Relaxed structures: NiZn6

One point defect at a time was put into NiZn6: Zn vacancy (next to 2 Ni and 9 Zn); Zn vacancy (next to 2 Ni and 7 Zn). The perfect cell has 28 atoms. Its lattice was held, and the atoms relaxed.

NiZn6 (Cmcm), relaxed in r2SCAN:
{"group": "Cmcm", "cell": {"a": 7.209, "b": 6.399, "c": 8.41}, "sites": [["Ni", "4c", 0, 0.0335, 0.25], ["Zn", "8e", 0.1799, 0, 0], ["Zn", "8f", 0, 0.3458, 0.0872], ["Zn", "8g", 0.1883, 0.2879, 0.75]]}

NiZn6 (Cmcm), relaxed in PBEsol:
{"group": "Cmcm", "cell": {"a": 7.19, "b": 6.37, "c": 8.36}, "sites": [["Ni", "4c", 0, 0.0326, 0.25], ["Zn", "8e", 0.1802, 0, 0], ["Zn", "8f", 0, 0.346, 0.0876], ["Zn", "8g", 0.1868, 0.2907, 0.75]]}

NiZn6 (Cmcm), relaxed in r2SCAN+rVV10:
{"group": "Cmcm", "cell": {"a": 7.185, "b": 6.367, "c": 8.358}, "sites": [["Ni", "4c", 0, 0.0323, 0.25], ["Zn", "8e", 0.1802, 0, 0], ["Zn", "8f", 0, 0.3455, 0.0872], ["Zn", "8g", 0.1874, 0.2902, 0.75]]}

A neutral Zn vacancy (next to 2 Ni and 9 Zn) in NiZn6 (Cmcm), 28-atom cell, relaxed in r2SCAN:
27
Lattice="0 6.3992 0 -7.2092 0 0 3.6046 -3.1996 8.4103" pbc="T T T"
Zn -1.474 0 0
Zn -4.874 3.2 0
Zn -2.258 3.2 0
Zn -7.042 1.867 0.184
Zn -3.789 5.458 0.8
Zn -4.986 1.339 1.941
Ni -0.011 0.191 2.011
Zn -2.249 1.379 2.069
Ni -3.589 3.425 2.122
Zn -1.398 4.588 2.13
Zn -5.821 4.585 2.22
Zn 0.031 2.285 3.21
Zn -3.578 -1.05 3.634
Zn 1.318 0.148 4.185
Zn -1.277 0.158 4.206
Zn -4.881 3.041 4.205
Zn -2.286 3.051 4.225
Zn 0.026 4.249 4.776
Zn -3.574 0.915 5.201
Zn -2.217 -1.385 6.19
Zn 2.206 -1.389 6.28
Ni 0.015 -0.225 6.289
Zn 1.355 1.821 6.341
Ni -3.615 3.008 6.399
Zn -1.381 1.861 6.469
Zn -0.185 -2.259 7.611
Zn -3.437 1.332 8.227

A neutral Zn vacancy (next to 2 Ni and 9 Zn) in NiZn6 (Cmcm), 28-atom cell, relaxed in PBEsol:
27
Lattice="0 6.3696 0 -7.1899 0 0 3.595 -3.1848 8.3602" pbc="T T T"
Zn -1.486 0 0
Zn -4.856 3.185 0
Zn -2.243 3.185 0
Zn -7.016 1.853 0.179
Zn -3.797 5.433 0.795
Zn -4.959 1.315 1.931
Ni -0.006 0.177 1.986
Zn -2.259 1.349 2.065
Ni -3.577 3.406 2.112
Zn -1.383 4.544 2.123
Zn -5.818 4.533 2.213
Zn 0.029 2.28 3.161
Zn -3.566 -1.019 3.585
Zn 1.315 0.144 4.153
Zn -1.267 0.155 4.174
Zn -4.862 3.029 4.186
Zn -2.28 3.041 4.208
Zn 0.029 4.204 4.775
Zn -3.566 0.905 5.199
Zn -2.223 -1.348 6.147
Zn 2.212 -1.36 6.237
Ni 0.018 -0.221 6.249
Zn 1.336 1.836 6.295
Zn -1.364 1.87 6.429
Ni -3.601 3.008 6.374
Zn -0.202 -2.248 7.566
Zn -3.421 1.332 8.181

A neutral Zn vacancy (next to 2 Ni and 9 Zn) in NiZn6 (Cmcm), 28-atom cell, relaxed in r2SCAN+rVV10:
27
Lattice="0 6.3665 0 -7.1849 0 0 3.5924 -3.1833 8.358" pbc="T T T"
Zn -1.485 0 0
Zn -4.858 3.183 0
Zn -2.244 3.183 0
Zn -7.015 1.849 0.164
Zn -3.786 5.428 0.796
Zn -4.963 1.319 1.923
Ni -0.006 0.179 1.985
Zn -2.252 1.354 2.058
Ni -3.576 3.4 2.111
Zn -1.393 4.555 2.125
Zn -5.801 4.548 2.216
Zn 0.03 2.277 3.164
Zn -3.564 -1.044 3.618
Zn -1.27 0.167 4.177
Zn 1.318 0.157 4.155
Zn -4.863 3.017 4.181
Zn -2.275 3.027 4.203
Zn 0.028 4.228 4.74
Zn -3.562 0.907 5.194
Zn -2.209 -1.365 6.142
Zn 2.2 -1.371 6.233
Ni 0.017 -0.216 6.247
Zn 1.341 1.829 6.3
Zn -1.37 1.864 6.435
Ni -3.599 3.004 6.373
Zn -0.193 -2.245 7.562
Zn -3.423 1.335 8.194

A neutral Zn vacancy (next to 2 Ni and 7 Zn) in NiZn6 (Cmcm), 28-atom cell, relaxed in r2SCAN:
27
Lattice="0 6.3992 0 -7.2092 0 0 3.6046 -3.1996 8.4103" pbc="T T T"
Zn -1.294 0.027 0.047
Zn -4.901 3.136 0.016
Zn -2.318 3.154 0.038
Zn -3.594 5.411 0.695
Zn -0.084 2.218 0.795
Ni 0.039 0.2 2.103
Zn -4.943 1.407 2.103
Ni -3.64 3.485 2.103
Zn -5.874 4.547 2.103
Zn -1.379 4.585 2.103
Zn -0.084 2.218 3.41
Zn -3.594 -0.988 3.51
Zn -1.294 0.027 4.158
Zn 1.304 0.044 4.209
Zn -4.901 3.136 4.189
Zn -2.318 3.154 4.167
Zn 0.02 4.173 4.938
Zn -3.58 0.978 4.954
Zn 2.273 -1.357 6.304
Zn -2.243 -1.346 6.286
Ni 0.017 -0.218 6.305
Zn -1.332 1.842 6.311
Zn 1.362 1.853 6.329
Ni -3.587 2.981 6.31
Zn 0.025 -2.222 7.661
Zn -3.584 0.974 7.678
Zn -2.3 -3.156 8.407

A neutral Zn vacancy (next to 2 Ni and 7 Zn) in NiZn6 (Cmcm), 28-atom cell, relaxed in PBEsol:
27
Lattice="0 6.3696 0 -7.1899 0 0 3.595 -3.1848 8.3602" pbc="T T T"
Zn -4.894 3.128 0.014
Zn -2.31 3.131 0.039
Zn -1.3 0.038 0.054
Zn -3.585 5.389 0.703
Zn -0.072 2.207 0.792
Ni 0.049 0.191 2.09
Zn -4.883 1.357 2.09
Ni -3.624 3.452 2.09
Zn -5.866 4.501 2.09
Zn -1.364 4.55 2.09
Zn -0.072 2.207 3.388
Zn -3.585 -0.98 3.477
Zn -1.3 0.038 4.126
Zn -2.31 3.131 4.141
Zn 1.301 0.041 4.187
Zn -4.894 3.128 4.166
Zn -3.576 0.97 4.933
Zn 0.011 4.16 4.901
Zn -2.249 -1.325 6.246
Zn 2.27 -1.333 6.266
Ni 0.01 -0.21 6.267
Zn -1.325 1.852 6.274
Zn 1.346 1.86 6.294
Ni -3.585 2.975 6.273
Zn 0.019 -2.215 7.607
Zn -3.584 0.975 7.639
Zn -2.294 -3.144 8.354

A neutral Zn vacancy (next to 2 Ni and 7 Zn) in NiZn6 (Cmcm), 28-atom cell, relaxed in r2SCAN+rVV10:
27
Lattice="0 6.3665 0 -7.1849 0 0 3.5924 -3.1833 8.358" pbc="T T T"
Zn -4.888 3.118 0.015
Zn -2.307 3.128 0.039
Zn -1.298 0.037 0.052
Zn -3.582 5.378 0.691
Zn -0.075 2.206 0.79
Ni 0.04 0.192 2.09
Zn -4.9 1.37 2.09
Ni -3.622 3.451 2.09
Zn -5.857 4.508 2.09
Zn -1.369 4.551 2.09
Zn -0.075 2.206 3.389
Zn -3.582 -0.988 3.488
Zn -1.298 0.037 4.127
Zn -2.307 3.128 4.14
Zn 1.301 0.046 4.183
Zn -4.888 3.118 4.164
Zn -3.572 0.97 4.932
Zn 0.016 4.162 4.896
Zn -2.242 -1.326 6.243
Zn 2.266 -1.336 6.263
Ni 0.013 -0.208 6.265
Zn -1.326 1.847 6.274
Zn 1.35 1.857 6.294
Ni -3.579 2.975 6.272
Zn 0.02 -2.213 7.605
Zn -3.576 0.979 7.641
Zn -2.291 -3.138 8.354
